Relaxed structures: Li3Ga2

One point defect at a time was put into Li3Ga2: Ga-on-Li antisite (next to 8 Ga and 6 Li); Ga vacancy; Li-on-Ga antisite. The perfect cell has 35 atoms. Its lattice was held, and the atoms relaxed.

A neutral Ga-on-Li antisite (next to 8 Ga and 6 Li) in Li3Ga2 (R-3m), 35-atom cell, relaxed in PBEsol (GPAW):
{"group": "R-3", "cell": {"a": 11.487, "c": 13.794}, "sites": [["Ga", "3a", 0, 0, 0], ["Ga", "6c", 0, 0, 0.2061], ["Ga", "18f", 0.0466, 0.8086, 0.863], ["Ga", "18f", 0.0476, 0.8102, 0.4647], ["Li", "6c", 0, 0, 0.406], ["Li", "18f", 0.0456, 0.8104, 0.6644], ["Li", "18f", 0.047, 0.808, 0.2625], ["Li", "18f", 0.0471, 0.8105, 0.0676]]}

A neutral Li-on-Ga antisite in Li3Ga2 (R-3m), 35-atom cell, relaxed in PBEsol (GPAW):
{"group": "R3", "cell": {"a": 11.487, "c": 13.794}, "sites": [["Ga", "3a", 0, 0, 0.7991], ["Ga", "9b", 0.0451, 0.8086, 0.4657], ["Ga", "9b", 0.0483, 0.81, 0.8655], ["Ga", "9b", 0.1405, 0.4282, 0.2003], ["Ga", "9b", 0.142, 0.4281, 0.8026], ["Li", "3a", 0, 0, 0.1914], ["Li", "3a", 0, 0, 0.4072], ["Li", "3a", 0, 0, 0.5976], ["Li", "3a", 0, 0, 0.9985], ["Li", "9b", 0.0463, 0.8089, 0.0699], ["Li", "9b", 0.0473, 0.8083, 0.2623], ["Li", "9b", 0.0494, 0.8122, 0.6658], ["Li", "9b", 0.1372, 0.4227, 0.0021], ["Li", "9b", 0.1446, 0.4286, 0.4043], ["Li", "9b", 0.1454, 0.4304, 0.5968]]}
